Relaxed structures: TiO2

Shear strain was applied to TiO2 between [110] and [001]. The strain is the decrease of the right angle between them, in hundredths of a radian. Only the atoms relaxed in the strained cells.

TiO2 (P42/mnm), +1.8% shear strain between [110] and [001], relaxed in PBEsol (GPAW):
{"group": "C2/m", "cell": {"a": 6.503, "b": 6.503, "c": 2.947, "beta": 91.03}, "sites": [["O", "4g", 0, 0.1957, 0], ["O", "4i", 0.1957, 0.5, 0.5041], ["Ti", "2b", 0, 0.5, 0], ["Ti", "2c", 0, 0, 0.5]]}

TiO2 (P42/mnm), +3.6% shear strain between [110] and [001], relaxed in PBEsol (GPAW):
{"group": "C2/m", "cell": {"a": 6.504, "b": 6.503, "c": 2.947, "beta": 92.06}, "sites": [["O", "4g", 0, 0.1957, 0], ["O", "4i", 0.1958, 0.5, 0.5082], ["Ti", "2b", 0, 0.5, 0], ["Ti", "2c", 0, 0, 0.5]]}

TiO2 (P42/mnm), +5.4% shear strain between [110] and [001], relaxed in PBEsol (GPAW):
{"group": "C2/m", "cell": {"a": 6.505, "b": 6.503, "c": 2.948, "beta": 93.09}, "sites": [["O", "4g", 0, 0.1958, 0], ["O", "4i", 0.1959, 0.5, 0.5123], ["Ti", "2b", 0, 0.5, 0], ["Ti", "2c", 0, 0, 0.5]]}
